Relaxed structures: NbMo2

Films of NbMo2 with (010) faces were cut to different thicknesses. Each has the bulk's composition, and bare surfaces. Indices refer to the conventional cell of the ordered crystal (Fmmm). On the cubic axes of the simpler crystal in which Nb and Mo aren't told apart, (010) is of the type {110}. The in-plane lattice was held at the bulk's, and all atoms relaxed.

NbMo2 (Fmmm), relaxed in PBEsol (VASP):
{"group": "Fmmm", "cell": {"a": 3.167, "b": 4.507, "c": 13.423}, "sites": [["Mo", "8i", 0, 0, 0.3304], ["Nb", "4a", 0, 0, 0]]}

The (010) surface of NbMo2 (Fmmm), 4.5 Å film, relaxed in PBEsol (VASP):
6
Lattice="6.8954 -0.0004 0 -0.7273 3.0827 0 0 0 15.2534" pbc="T T F"
Nb -0.364 1.541 6.459
Mo 2.137 0.504 6.655
Mo 4.031 2.578 6.655
Mo 4.395 1.037 8.599
Mo 1.773 2.045 8.599
Nb 0 0 8.795

The (010) surface of NbMo2 (Fmmm), 4.5 Å film, relaxed in PBE (SIESTA):
6
Lattice="6.9733 -0.0023 0 -0.7364 3.1213 0 0 0 15.2534" pbc="T T F"
Nb -0.368 1.561 6.449
Mo 2.166 0.511 6.641
Mo 4.071 2.608 6.641
Mo 4.44 1.047 8.613
Mo 1.797 2.072 8.613
Nb 0 0 8.804

The (010) surface of NbMo2 (Fmmm), 6.8 Å film, relaxed in PBEsol (VASP):
9
Lattice="6.8954 -0.0004 0 -0.7273 3.0827 0 0 0 17.5068" pbc="T T F"
Nb -0.364 1.541 6.453
Mo 2.213 0.522 6.608
Mo 3.955 2.56 6.608
Nb 0 0 8.753
Mo 4.345 1.025 8.753
Mo 1.824 2.057 8.753
Mo 2.213 0.522 10.899
Mo 3.955 2.56 10.899
Nb -0.364 1.541 11.054

The (010) surface of NbMo2 (Fmmm), 6.8 Å film, relaxed in PBE (SIESTA):
9
Lattice="6.9733 -0.0023 0 -0.7364 3.1213 0 0 0 17.5068" pbc="T T F"
Nb -0.368 1.561 6.427
Mo 2.241 0.529 6.581
Mo 3.996 2.59 6.581
Nb 0 0 8.753
Mo 4.393 1.036 8.753
Mo 1.844 2.083 8.753
Mo 2.241 0.529 10.926
Mo 3.996 2.59 10.926
Nb -0.368 1.561 11.08

The (010) surface of NbMo2 (Fmmm), 9.0 Å film, relaxed in PBEsol (VASP):
12
Lattice="6.8954 -0.0004 0 -0.7273 3.0827 0 0 0 19.7602" pbc="T T F"
Nb -0.364 1.541 6.483
Mo 2.213 0.522 6.623
Mo 3.955 2.56 6.623
Nb 0 0 8.744
Mo 4.332 1.022 8.751
Mo 1.836 2.06 8.751
Mo 2.199 0.519 11.009
Nb -0.364 1.541 11.016
Mo 3.969 2.563 11.009
Mo 4.319 1.019 13.137
Mo 1.849 2.063 13.137
Nb 0 0 13.277

The (010) surface of NbMo2 (Fmmm), 9.0 Å film, relaxed in PBE (SIESTA):
12
Lattice="6.9733 -0.0023 0 -0.7364 3.1213 0 0 0 19.7602" pbc="T T F"
Nb -0.368 1.561 6.44
Mo 2.236 0.528 6.583
Mo 4.001 2.591 6.583
Nb 0 0 8.728
Mo 4.38 1.033 8.735
Mo 1.856 2.085 8.735
Mo 2.225 0.525 11.025
Nb -0.368 1.561 11.033
Mo 4.012 2.594 11.025
Mo 4.369 1.031 13.177
Mo 1.868 2.088 13.177
Nb 0 0 13.32

The (010) surface of NbMo2 (Fmmm), 11.3 Å film, relaxed in PBEsol (VASP):
15
Lattice="6.8954 -0.0004 0 -0.7273 3.0827 0 0 0 22.0137" pbc="T T F"
Nb -0.364 1.541 6.482
Mo 2.223 0.524 6.625
Mo 3.945 2.558 6.625
Nb 0 0 8.747
Mo 4.333 1.022 8.751
Mo 1.835 2.06 8.751
Mo 2.222 0.524 11.007
Nb -0.364 1.541 11.007
Mo 3.946 2.558 11.007
Nb 0 0 13.266
Mo 4.333 1.022 13.262
Mo 1.835 2.06 13.262
Mo 2.223 0.524 15.389
Mo 3.945 2.558 15.389
Nb -0.364 1.541 15.531

The (010) surface of NbMo2 (Fmmm), 11.3 Å film, relaxed in PBE (SIESTA):
15
Lattice="6.9733 -0.0023 0 -0.7364 3.1213 0 0 0 22.0137" pbc="T T F"
Nb -0.368 1.561 6.426
Mo 2.245 0.53 6.571
Mo 3.992 2.589 6.571
Nb 0 0 8.719
Mo 4.381 1.034 8.723
Mo 1.856 2.085 8.723
Mo 2.247 0.53 11.007
Nb -0.368 1.561 11.007
Mo 3.99 2.589 11.007
Nb 0 0 13.294
Mo 4.381 1.034 13.29
Mo 1.856 2.085 13.29
Mo 2.245 0.53 15.442
Mo 3.992 2.589 15.442
Nb -0.368 1.561 15.588
